Relaxed structures: Ti2AlN

Biaxial strain was applied to Ti2AlN in the (0001) plane. Positive strain is tensile. Indices refer to the conventional cell of the ordered crystal (P63/mmc). The atoms and the rest of the lattice relaxed, so that the only stress is the imposed one.

Ti2AlN (P63/mmc), -0.5% biaxial strain in the (0001) plane, relaxed in PBEsol (our DFT code):
{"group": "P6_3/mmc", "cell": {"a": 2.95, "c": 13.568}, "sites": [["Al", "2d", "1/3", "2/3", 0.75], ["N", "2a", 0, 0, 0], ["Ti", "4f", "1/3", "2/3", 0.0852]]}

Ti2AlN (P63/mmc), -0.5% biaxial strain in the (0001) plane, relaxed in PBE (VASP):
{"group": "P6_3/mmc", "cell": {"a": 2.98, "c": 13.676}, "sites": [["Al", "2d", "1/3", "2/3", 0.75], ["N", "2a", 0, 0, 0], ["Ti", "4f", "1/3", "2/3", 0.0856]]}

Ti2AlN (P63/mmc), +0.5% biaxial strain in the (0001) plane, relaxed in PBEsol (our DFT code):
{"group": "P6_3/mmc", "cell": {"a": 2.979, "c": 13.483}, "sites": [["Al", "2d", "1/3", "2/3", 0.75], ["N", "2a", 0, 0, 0], ["Ti", "4f", "1/3", "2/3", 0.0849]]}

Ti2AlN (P63/mmc), +0.5% biaxial strain in the (0001) plane, relaxed in PBE (VASP):
{"group": "P6_3/mmc", "cell": {"a": 3.01, "c": 13.593}, "sites": [["Al", "2d", "1/3", "2/3", 0.75], ["N", "2a", 0, 0, 0], ["Ti", "4f", "1/3", "2/3", 0.0853]]}

Ti2AlN (P63/mmc), +1% biaxial strain in the (0001) plane, relaxed in PBEsol (our DFT code):
{"group": "P6_3/mmc", "cell": {"a": 2.994, "c": 13.442}, "sites": [["Al", "2d", "1/3", "2/3", 0.75], ["N", "2a", 0, 0, 0], ["Ti", "4f", "1/3", "2/3", 0.0848]]}

Ti2AlN (P63/mmc), +1% biaxial strain in the (0001) plane, relaxed in PBE (VASP):
{"group": "P6_3/mmc", "cell": {"a": 3.025, "c": 13.553}, "sites": [["Al", "2d", "1/3", "2/3", 0.75], ["N", "2a", 0, 0, 0], ["Ti", "4f", "1/3", "2/3", 0.0852]]}

Ti2AlN (P63/mmc), +1% biaxial strain in the (0001) plane, relaxed in LDA (CP2K):
{"group": "P6_3/mmc", "cell": {"a": 2.97, "c": 13.291}, "sites": [["Al", "2d", "1/3", "2/3", 0.75], ["N", "2a", 0, 0, 0], ["Ti", "4f", "1/3", "2/3", 0.0852]]}

Ti2AlN (P63/mmc), +1% biaxial strain in the (0001) plane, other dimensions held, relaxed in PBEsol (our DFT code):
{"group": "P6_3/mmc", "cell": {"a": 2.994, "c": 13.525}, "sites": [["Al", "2d", "1/3", "2/3", 0.75], ["N", "2a", 0, 0, 0], ["Ti", "4f", "1/3", "2/3", 0.0846]]}

Ti2AlN (P63/mmc), +1% biaxial strain in the (0001) plane, other dimensions held, relaxed in PBE (VASP):
{"group": "P6_3/mmc", "cell": {"a": 3.025, "c": 13.634}, "sites": [["Al", "2d", "1/3", "2/3", 0.75], ["N", "2a", 0, 0, 0], ["Ti", "4f", "1/3", "2/3", 0.085]]}
